Relaxed structures: TaW3S3Se5

In TaW3S3Se5, one W atom in 6 (next to 1 S and 5 Se) was replaced by V, Re or Bi. All runs used one cell of 24 atoms, in which the atoms and the lattice relaxed.

TaW3S3Se5 (P1), relaxed in r2SCAN+D3(BJ):
24
Lattice="-1.1861 -3.2895 5.5721 1.1858 -3.2896 -5.5722 11.8611 1.6454 5.3449" pbc="T T T"
Se 2.253 -3.289 -3.439
W 3.492 -3.289 -1.213
S 1.8 -4.934 -0.68
S 1.801 -1.645 -0.68
Se 8.116 -3.289 -0.237
S 4.823 -1.645 -0.037
W 9.579 -1.644 1.02
Ta 2.918 -4.934 1.479
Ta 2.918 -1.645 1.479
Se 1.067 -3.289 2.133
Se 7.562 -4.934 2.547
Se 7.562 -1.644 2.547
Se 4.342 -3.289 2.831
Se 4.342 0 2.831
Se 10.806 -1.644 3.244
W 8.975 -3.289 3.844
W 8.976 0 3.844
W 2.306 -3.289 4.359
Se 6.93 -3.289 5.336
S 3.638 -1.645 5.535
S 10.054 -3.289 5.994
S 10.054 0 5.994
W 8.393 -1.644 6.592
Se 9.62 -1.644 8.816

TaW3S3Se5 (P1), relaxed in rVV10:
24
Lattice="-1.2092 -3.3397 5.6555 1.2089 -3.3397 -5.6556 11.9574 1.6706 5.3962" pbc="T T T"
Se 2.263 -3.339 -3.51
W 3.529 -3.339 -1.249
S 1.812 -5.009 -0.704
S 1.812 -1.67 -0.704
Se 8.17 -3.339 -0.257
S 4.877 -1.67 -0.049
W 9.665 -1.669 1.02
Ta 2.942 -5.009 1.49
Ta 2.942 -1.67 1.49
Se 1.054 -3.339 2.145
Se 7.608 -5.009 2.567
Se 7.608 -1.669 2.567
Se 4.397 -3.34 2.861
Se 4.397 0 2.861
Se 10.917 -1.669 3.281
W 9.049 -3.339 3.889
W 9.049 0.001 3.889
W 2.32 -3.339 4.407
Se 6.961 -3.339 5.398
S 3.668 -1.67 5.606
S 10.141 -3.339 6.071
S 10.141 0.001 6.071
W 8.456 -1.669 6.675
Se 9.708 -1.669 8.937

TaW3S3Se5 (started in P1), relaxed in r2SCAN+rVV10:
{"group": "Cm", "cell": {"a": 26.149, "b": 3.292, "c": 5.702, "beta": 102.19}, "sites": [["S", "2a", 0.0639, 0.5, 0.2443], ["S", "2a", 0.1849, 0.5, 0.3615], ["S", "2a", 0.4356, 0, 0.7602], ["Se", "2a", 0.0587, 0, 0.7297], ["Se", "2a", 0.1899, 0, 0.8565], ["Se", "2a", 0.3105, 0, 0.6381], ["Se", "2a", 0.312, 0.5, 0.1413], ["Se", "2a", 0.442, 0.5, 0.2661], ["Ta", "2a", 0.1243, 0.5, 0.9728], ["W", "2a", 0.1243, 0, 0.4565], ["W", "2a", 0.3767, 0, 0.0329], ["W", "2a", 0.3768, 0.5, 0.54]]}

V substituting for W (next to 1 S and 5 Se) in TaW3S3Se5 (P1), 1 in 6, relaxed in r2SCAN+D3(BJ):
24
Lattice="-1.1813 -3.2951 5.5806 1.1819 -3.295 -5.5803 11.7743 1.6464 5.3432" pbc="T T T"
Se 2.229 -3.294 -3.447
W 3.465 -3.296 -1.218
S 1.774 -4.942 -0.689
S 1.772 -1.648 -0.69
Se 8.054 -3.296 -0.231
S 4.799 -1.647 -0.048
W 9.519 -1.638 1.006
Ta 2.896 -4.942 1.466
Ta 2.894 -1.648 1.467
Se 1.046 -3.296 2.133
Se 7.539 -4.916 2.577
Se 7.539 -1.676 2.577
Se 4.312 -3.295 2.824
Se 4.315 0 2.823
Se 10.7 -1.677 3.249
V 8.912 -3.296 3.868
W 8.915 -0.001 3.861
W 2.283 -3.294 4.362
Se 6.896 -3.296 5.316
S 3.619 -1.648 5.533
S 9.974 -3.296 5.963
S 9.991 -0.001 6.004
W 8.338 -1.659 6.587
Se 9.519 -1.62 8.829

V substituting for W (next to 1 S and 5 Se) in TaW3S3Se5 (P1), 1 in 6, relaxed in rVV10:
24
Lattice="-1.2028 -3.3438 5.6642 1.2031 -3.3434 -5.6639 11.8892 1.671 5.4025" pbc="T T T"
Se 2.237 -3.342 -3.513
W 3.507 -3.344 -1.252
S 1.792 -5.015 -0.704
S 1.79 -1.672 -0.706
Se 8.12 -3.344 -0.251
S 4.852 -1.671 -0.054
W 9.619 -1.663 1.01
Ta 2.922 -5.015 1.492
Ta 2.92 -1.672 1.492
Se 1.033 -3.345 2.151
Se 7.599 -4.988 2.599
Se 7.598 -1.7 2.598
Se 4.374 -3.343 2.86
Se 4.378 0 2.859
Se 10.826 -1.701 3.288
V 9.001 -3.344 3.911
W 9.004 -0.001 3.904
W 2.302 -3.343 4.412
Se 6.943 -3.344 5.381
S 3.651 -1.673 5.611
S 10.073 -3.344 6.039
S 10.094 -0.001 6.08
W 8.416 -1.682 6.674
Se 9.623 -1.644 8.952

V substituting for W (next to 1 S and 5 Se) in TaW3S3Se5 (P1), 1 in 6, relaxed in r2SCAN+rVV10:
24
Lattice="-1.1821 -3.2979 5.5868 1.1826 -3.2978 -5.5867 11.8412 1.648 5.3618" pbc="T T T"
Se 2.243 -3.297 -3.445
W 3.482 -3.299 -1.214
S 1.79 -4.947 -0.682
S 1.788 -1.649 -0.684
Se 8.104 -3.299 -0.226
S 4.816 -1.648 -0.042
W 9.57 -1.64 1.015
Ta 2.912 -4.946 1.476
Ta 2.91 -1.65 1.477
Se 1.059 -3.299 2.141
Se 7.587 -4.92 2.586
Se 7.587 -1.677 2.586
Se 4.331 -3.298 2.834
Se 4.333 0 2.833
Se 10.754 -1.677 3.258
V 8.963 -3.299 3.877
W 8.966 -0.001 3.87
W 2.299 -3.297 4.371
Se 6.945 -3.299 5.329
S 3.635 -1.65 5.545
S 10.024 -3.299 5.976
S 10.043 -0.001 6.016
W 8.388 -1.659 6.602
Se 9.571 -1.622 8.845

Re substituting for W (next to 1 S and 5 Se) in TaW3S3Se5 (P1), 1 in 6, relaxed in r2SCAN+D3(BJ):
24
Lattice="-1.1693 -3.2792 5.5594 1.1692 -3.2791 -5.5593 11.6673 1.6397 5.3265" pbc="T T T"
Se 2.192 -3.278 -3.418
W 3.447 -3.28 -1.205
S 1.755 -4.918 -0.659
S 1.753 -1.64 -0.661
Se 7.942 -3.279 -0.254
S 4.774 -1.638 -0.024
W 9.421 -1.637 0.996
Ta 2.875 -4.919 1.495
Ta 2.873 -1.639 1.494
Se 1.021 -3.28 2.141
Se 7.407 -4.908 2.53
Se 7.407 -1.651 2.53
Se 4.307 -3.279 2.832
Se 4.311 -0.001 2.831
Se 10.653 -1.653 3.222
Re 8.816 -3.279 3.823
W 8.824 0 3.815
W 2.275 -3.278 4.354
Se 6.78 -3.279 5.298
S 3.607 -1.641 5.536
S 9.911 -3.279 5.946
S 9.921 0 5.959
W 8.252 -1.642 6.556
Se 9.484 -1.626 8.781

Re substituting for W (next to 1 S and 5 Se) in TaW3S3Se5 (P1), 1 in 6, relaxed in rVV10:
24
Lattice="-1.1896 -3.33 5.6445 1.1897 -3.33 -5.6445 11.8013 1.6649 5.3935" pbc="T T T"
Se 2.209 -3.329 -3.481
W 3.49 -3.331 -1.231
S 1.771 -4.994 -0.677
S 1.769 -1.666 -0.68
Se 8.023 -3.33 -0.267
S 4.837 -1.664 -0.03
W 9.536 -1.662 1.004
Ta 2.908 -4.995 1.509
Ta 2.905 -1.665 1.508
Se 1.018 -3.331 2.163
Se 7.481 -4.985 2.559
Se 7.481 -1.675 2.559
Se 4.367 -3.329 2.869
Se 4.371 -0.001 2.867
Se 10.795 -1.678 3.267
Re 8.919 -3.33 3.878
W 8.928 0 3.869
W 2.298 -3.329 4.413
Se 6.838 -3.33 5.372
S 3.649 -1.666 5.614
S 10.03 -3.33 6.033
S 10.04 0 6.044
W 8.347 -1.668 6.648
Se 9.605 -1.652 8.911

Re substituting for W (next to 1 S and 5 Se) in TaW3S3Se5 (P1), 1 in 6, relaxed in r2SCAN+rVV10:
24
Lattice="-1.1706 -3.2823 5.5653 1.1707 -3.2821 -5.5653 11.7227 1.641 5.3409" pbc="T T T"
Se 2.205 -3.281 -3.418
W 3.462 -3.284 -1.203
S 1.768 -4.923 -0.657
S 1.766 -1.642 -0.659
Se 7.982 -3.282 -0.249
S 4.79 -1.64 -0.02
W 9.464 -1.639 1.002
Ta 2.889 -4.923 1.5
Ta 2.887 -1.641 1.499
Se 1.033 -3.283 2.147
Se 7.448 -4.912 2.539
Se 7.448 -1.653 2.539
Se 4.323 -3.282 2.839
Se 4.326 -0.001 2.837
Se 10.695 -1.655 3.231
Re 8.857 -3.282 3.834
W 8.865 0 3.826
W 2.289 -3.281 4.361
Se 6.819 -3.282 5.309
S 3.622 -1.642 5.545
S 9.953 -3.282 5.958
S 9.965 0 5.971
W 8.293 -1.643 6.567
Se 9.524 -1.628 8.796

Bi substituting for W (next to 1 S and 5 Se) in TaW3S3Se5 (P1), 1 in 6, relaxed in r2SCAN+D3(BJ):
24
Lattice="-1.2281 -3.3866 5.7494 1.228 -3.3877 -5.7501 11.7026 1.6945 5.3902" pbc="T T T"
Se 2.292 -3.39 -3.55
W 3.471 -3.391 -1.267
S 1.805 -5.082 -0.708
S 1.812 -1.692 -0.704
Se 8.083 -3.386 -0.319
S 4.768 -1.696 -0.08
W 9.473 -1.633 0.976
Ta 2.883 -5.078 1.498
Ta 2.889 -1.696 1.502
Se 1.062 -3.384 2.202
Se 7.408 -1.541 2.435
Se 4.262 -3.389 2.887
Se 4.253 0.002 2.89
Se 10.771 -1.54 3.159
Bi 8.876 -3.387 3.834
W 8.856 0.001 3.83
W 2.248 -3.383 4.48
Se 6.708 -3.386 5.554
S 3.54 -1.691 5.673
S 9.847 0.001 6.061
S 9.926 -3.386 6.251
W 8.246 -1.752 6.726
Se 6.18 -1.845 8.184
Se 9.543 -1.846 8.909

Bi substituting for W (next to 1 S and 5 Se) in TaW3S3Se5 (P1), 1 in 6, relaxed in rVV10:
24
Lattice="-1.2535 -3.439 5.8411 1.2534 -3.4382 -5.8406 11.794 1.7193 5.443" pbc="T T T"
Se 2.307 -3.442 -3.619
W 3.504 -3.443 -1.293
S 1.812 -5.16 -0.729
S 1.822 -1.717 -0.725
Se 8.136 -3.439 -0.347
S 4.823 -1.722 -0.089
W 9.557 -1.658 0.973
Ta 2.907 -5.156 1.507
Ta 2.915 -1.722 1.512
Se 1.053 -3.435 2.224
Se 7.442 -1.559 2.443
Se 4.311 -3.441 2.926
Se 4.298 0.002 2.929
Se 10.891 -1.555 3.19
Bi 8.948 -3.438 3.871
W 8.925 0.001 3.865
W 2.259 -3.435 4.546
Se 6.727 -3.439 5.623
S 3.569 -1.717 5.755
S 9.926 0 6.135
S 10.011 -3.44 6.338
W 8.304 -1.781 6.814
Se 6.189 -1.879 8.284
Se 9.637 -1.883 9.031

Bi substituting for W (next to 1 S and 5 Se) in TaW3S3Se5 (P1), 1 in 6, relaxed in r2SCAN+rVV10:
24
Lattice="-1.2287 -3.3896 5.7534 1.2286 -3.3901 -5.7537 11.7567 1.6954 5.4039" pbc="T T T"
Se 2.304 -3.393 -3.548
W 3.486 -3.393 -1.265
S 1.818 -5.086 -0.705
S 1.825 -1.694 -0.702
Se 8.122 -3.389 -0.313
S 4.784 -1.697 -0.076
W 9.513 -1.635 0.985
Ta 2.897 -5.083 1.503
Ta 2.902 -1.697 1.507
Se 1.074 -3.387 2.207
Se 7.446 -1.544 2.444
Se 4.277 -3.392 2.892
Se 4.269 0.002 2.895
Se 10.814 -1.541 3.169
Bi 8.916 -3.39 3.845
W 8.896 0.001 3.836
W 2.262 -3.386 4.486
Se 6.746 -3.389 5.565
S 3.556 -1.693 5.68
S 9.888 0.001 6.071
S 9.967 -3.389 6.263
W 8.285 -1.754 6.739
Se 6.218 -1.845 8.197
Se 9.586 -1.848 8.922
